Relaxed structures: Hf4TaNbSe6Te6

In Hf4TaNbSe6Te6, every Ta atom was replaced by V, Mo or W. Each began in the structure of Hf4TaNbSe6Te6, and the atoms and the lattice relaxed within its symmetry.

Hf4TaNbSe6Te6 (P1), relaxed in rVV10:
18
Lattice="0.001 7.606 -0.0012 7.388 1.9025 -0.0715 -4.4722 1.9023 -8.8338" pbc="T T T"
Te -1.832 5.696 -7.633
Te -1.828 9.517 -7.636
Te 1.858 5.704 -7.017
Te 1.846 9.511 -7.017
Ta 4.452 5.704 -5.87
Nb -2.928 7.607 -5.831
Se -0.52 3.803 -4.683
Se -0.49 7.607 -4.669
Se 3.49 3.821 -4.298
Se 3.486 7.591 -4.301
Hf -1.471 1.89 -3.062
Hf -1.475 5.718 -3.072
Se 0.911 1.903 -1.726
Se 0.913 5.703 -1.731
Te 4.736 1.902 -1.264
Te 4.744 5.706 -1.258
Hf 0.024 3.81 -0.062
Hf 0.032 7.598 -0.053

Hf4TaNbSe6Te6 (P1), relaxed in r2SCAN+rVV10:
18
Lattice="0.0015 7.5212 -0.0009 7.3704 1.8818 -0.1019 -4.4239 1.8804 -8.736" pbc="T T T"
Te -1.813 5.631 -7.551
Te -1.809 9.411 -7.553
Te 1.909 5.641 -6.97
Te 1.895 9.405 -6.972
Ta -2.901 3.759 -5.753
Nb -2.898 7.523 -5.779
Se -0.532 3.76 -4.625
Se -0.505 7.522 -4.61
Se 3.538 3.781 -4.299
Se 3.535 7.504 -4.301
Hf -1.455 1.87 -3.017
Hf -1.459 5.652 -3.027
Se 0.887 1.881 -1.697
Se 0.889 5.64 -1.7
Te 4.754 1.882 -1.278
Te 4.761 5.642 -1.273
Hf 0.021 3.767 -0.054
Hf 0.028 7.514 -0.047

Hf4NbVSe6Te6 (P1), spin-polarized, relaxed in r2SCAN+rVV10:
18
Lattice="0.0018 7.5341 0.0015 7.3479 1.8851 -0.0789 -4.4388 1.8807 -8.8021" pbc="T T T"
Te -1.84 5.627 -7.574
Te -1.861 9.44 -7.573
Te 1.908 5.653 -7.011
Te 1.878 9.415 -6.995
Nb -2.911 7.514 -5.855
V -2.888 3.766 -5.753
Se -0.518 3.761 -4.625
Se -0.542 7.54 -4.631
Se 3.528 3.781 -4.329
Se 3.537 7.522 -4.338
Hf -1.486 1.905 -3.086
Hf -1.456 5.629 -3.066
Se 0.881 1.886 -1.695
Se 0.86 5.651 -1.693
Te 4.742 1.874 -1.278
Te 4.728 5.663 -1.262
Hf 0.009 0.024 -0.062
Hf 0.024 3.745 -0.051

Hf4NbMoSe6Te6 (P1), spin-polarized, relaxed in r2SCAN+rVV10:
18
Lattice="-0.0012 7.4943 -0.0177 7.316 1.8729 -0.184 -4.3139 1.8948 -8.7819" pbc="T T T"
Te -1.643 9.389 -7.703
Te -1.806 5.581 -7.454
Te 2.014 5.64 -7.073
Te 1.951 9.386 -7.134
Mo -2.78 3.417 -5.807
Nb -2.777 7.821 -5.801
Se -0.456 3.744 -4.629
Se -0.488 7.534 -4.639
Se 3.591 7.503 -4.538
Se 3.416 3.737 -4.294
Hf -1.513 5.609 -3.12
Hf -1.446 1.938 -3.021
Se 0.896 1.87 -1.72
Se 0.883 5.634 -1.716
Te 4.72 1.896 -1.35
Te 4.708 5.626 -1.384
Hf 0.008 7.499 -0.106
Hf 0.096 3.767 -0.037

Hf4NbWSe6Te6 (P1), relaxed in r2SCAN+rVV10:
18
Lattice="0.0069 7.484 -0.0124 7.2996 1.8781 -0.2017 -4.2855 1.881 -8.7374" pbc="T T T"
Te -1.592 9.388 -7.678
Te -1.782 5.564 -7.396
Te 1.957 9.371 -7.106
Te 2.035 5.618 -7.041
W -2.758 3.378 -5.784
Nb -2.758 7.833 -5.775
Se -0.472 3.731 -4.63
Se -0.459 7.515 -4.615
Se 3.587 7.473 -4.534
Se 3.409 3.769 -4.285
Hf -1.509 5.613 -3.098
Hf -1.421 1.909 -2.994
Se 0.913 1.869 -1.712
Se 0.902 5.618 -1.704
Te 4.703 1.911 -1.362
Te 4.708 5.622 -1.386
Hf 0.022 7.473 -0.092
Hf 0.093 3.762 -0.035
